Relaxed structures: V3Pt

Biaxial strain was applied to V3Pt in the (001) plane. Positive strain is tensile. The atoms and the rest of the lattice relaxed, so that the only stress is the imposed one.

V3Pt (Pm-3n), relaxed in MS-PBEl (VASP):
{"group": "Pm-3n", "cell": {"a": 4.778}, "sites": [["Pt", "2a", 0, 0, 0], ["V", "6c", 0, 0.5, 0.25]]}

V3Pt (Pm-3n), +0.8% biaxial strain in the (001) plane, relaxed in r2SCAN (our DFT code):
{"group": "P4_2/mmc", "cell": {"a": 4.822, "c": 4.759}, "sites": [["Pt", "2c", 0, 0.5, 0], ["V", "2e", 0, 0, 0.25], ["V", "4k", 0.2511, 0.5, 0.5]]}

V3Pt (Pm-3n), +0.8% biaxial strain in the (001) plane, relaxed in PBEsol (our DFT code):
{"group": "P4_2/mmc", "cell": {"a": 4.792, "c": 4.729}, "sites": [["Pt", "2c", 0, 0.5, 0], ["V", "2e", 0, 0, 0.25], ["V", "4k", 0.2511, 0.5, 0.5]]}

V3Pt (Pm-3n), +0.8% biaxial strain in the (001) plane, relaxed in LDA (VASP):
{"group": "P4_2/mmc", "cell": {"a": 4.761, "c": 4.697}, "sites": [["Pt", "2c", 0, 0.5, 0], ["V", "2e", 0, 0, 0.25], ["V", "4k", 0.2512, 0.5, 0.5]]}

V3Pt (Pm-3n), +0.8% biaxial strain in the (001) plane, relaxed in MS-PBEl (VASP):
{"group": "P4_2/mmc", "cell": {"a": 4.816, "c": 4.755}, "sites": [["Pt", "2c", 0, 0.5, 0], ["V", "2e", 0, 0, 0.25], ["V", "4k", 0.2517, 0.5, 0.5]]}

V3Pt (Pm-3n), +0.8% biaxial strain in the (001) plane, relaxed in HSE06 (our DFT code):
{"group": "P4_2/mmc", "cell": {"a": 4.802, "c": 4.744}, "sites": [["Pt", "2c", 0, 0.5, 0], ["V", "2e", 0, 0, 0.25], ["V", "4k", 0.2516, 0.5, 0.5]]}

V3Pt (Pm-3n), +1.6% biaxial strain in the (001) plane, relaxed in r2SCAN (our DFT code):
{"group": "P4_2/mmc", "cell": {"a": 4.86, "c": 4.736}, "sites": [["Pt", "2c", 0, 0.5, 0], ["V", "2e", 0, 0, 0.25], ["V", "4k", 0.2522, 0.5, 0.5]]}

V3Pt (Pm-3n), +1.6% biaxial strain in the (001) plane, relaxed in PBEsol (our DFT code):
{"group": "P4_2/mmc", "cell": {"a": 4.83, "c": 4.705}, "sites": [["Pt", "2c", 0, 0.5, 0], ["V", "2e", 0, 0, 0.25], ["V", "4k", 0.2522, 0.5, 0.5]]}

V3Pt (Pm-3n), +1.6% biaxial strain in the (001) plane, relaxed in LDA (VASP):
{"group": "P4_2/mmc", "cell": {"a": 4.798, "c": 4.671}, "sites": [["Pt", "2c", 0, 0.5, 0], ["V", "2e", 0, 0, 0.25], ["V", "4k", 0.2523, 0.5, 0.5]]}

V3Pt (Pm-3n), +1.6% biaxial strain in the (001) plane, relaxed in MS-PBEl (VASP):
{"group": "P4_2/mmc", "cell": {"a": 4.855, "c": 4.732}, "sites": [["Pt", "2c", 0, 0.5, 0], ["V", "2e", 0, 0, 0.25], ["V", "4k", 0.2532, 0.5, 0.5]]}

V3Pt (Pm-3n), +1.6% biaxial strain in the (001) plane, relaxed in HSE06 (our DFT code):
{"group": "P4_2/mmc", "cell": {"a": 4.84, "c": 4.724}, "sites": [["Pt", "2c", 0, 0.5, 0], ["V", "2e", 0, 0, 0.25], ["V", "4k", 0.2536, 0.5, 0.5]]}

V3Pt (Pm-3n), +2.4% biaxial strain in the (001) plane, relaxed in r2SCAN (our DFT code):
{"group": "P4_2/mmc", "cell": {"a": 4.898, "c": 4.714}, "sites": [["Pt", "2c", 0, 0.5, 0], ["V", "2e", 0, 0, 0.25], ["V", "4k", 0.2533, 0.5, 0.5]]}

V3Pt (Pm-3n), +2.4% biaxial strain in the (001) plane, relaxed in PBEsol (our DFT code):
{"group": "P4_2/mmc", "cell": {"a": 4.868, "c": 4.681}, "sites": [["Pt", "2c", 0, 0.5, 0], ["V", "2e", 0, 0, 0.25], ["V", "4k", 0.2532, 0.5, 0.5]]}

V3Pt (Pm-3n), +2.4% biaxial strain in the (001) plane, relaxed in LDA (VASP):
{"group": "P4_2/mmc", "cell": {"a": 4.836, "c": 4.646}, "sites": [["Pt", "2c", 0, 0.5, 0], ["V", "2e", 0, 0, 0.25], ["V", "4k", 0.2535, 0.5, 0.5]]}

V3Pt (Pm-3n), +2.4% biaxial strain in the (001) plane, relaxed in MS-PBEl (VASP):
{"group": "P4_2/mmc", "cell": {"a": 4.893, "c": 4.712}, "sites": [["Pt", "2c", 0, 0.5, 0], ["V", "2e", 0, 0, 0.25], ["V", "4k", 0.2538, 0.5, 0.5]]}

V3Pt (Pm-3n), +2.4% biaxial strain in the (001) plane, relaxed in HSE06 (our DFT code):
{"group": "P4_2/mmc", "cell": {"a": 4.878, "c": 4.705}, "sites": [["Pt", "2c", 0, 0.5, 0], ["V", "2e", 0, 0, 0.25], ["V", "4k", 0.2557, 0.5, 0.5]]}

V3Pt (Pm-3n), +2.4% biaxial strain in the (001) plane, other dimensions held, relaxed in r2SCAN (our DFT code):
{"group": "P4_2/mmc", "cell": {"a": 4.898, "c": 4.783}, "sites": [["Pt", "2c", 0, 0.5, 0], ["V", "2e", 0, 0, 0.25], ["V", "4k", 0.2521, 0.5, 0.5]]}

V3Pt (Pm-3n), +2.4% biaxial strain in the (001) plane, other dimensions held, relaxed in PBEsol (our DFT code):
{"group": "P4_2/mmc", "cell": {"a": 4.868, "c": 4.754}, "sites": [["Pt", "2c", 0, 0.5, 0], ["V", "2e", 0, 0, 0.25], ["V", "4k", 0.252, 0.5, 0.5]]}

V3Pt (Pm-3n), +2.4% biaxial strain in the (001) plane, other dimensions held, relaxed in LDA (VASP):
{"group": "P4_2/mmc", "cell": {"a": 4.836, "c": 4.723}, "sites": [["Pt", "2c", 0, 0.5, 0], ["V", "2e", 0, 0, 0.25], ["V", "4k", 0.2521, 0.5, 0.5]]}

V3Pt (Pm-3n), +2.4% biaxial strain in the (001) plane, other dimensions held, relaxed in MS-PBEl (VASP):
{"group": "P4_2/mmc", "cell": {"a": 4.893, "c": 4.778}, "sites": [["Pt", "2c", 0, 0.5, 0], ["V", "2e", 0, 0, 0.25], ["V", "4k", 0.2528, 0.5, 0.5]]}

V3Pt (Pm-3n), +2.4% biaxial strain in the (001) plane, other dimensions held, relaxed in HSE06 (our DFT code):
{"group": "P4_2/mmc", "cell": {"a": 4.878, "c": 4.764}, "sites": [["Pt", "2c", 0, 0.5, 0], ["V", "2e", 0, 0, 0.25], ["V", "4k", 0.2552, 0.5, 0.5]]}
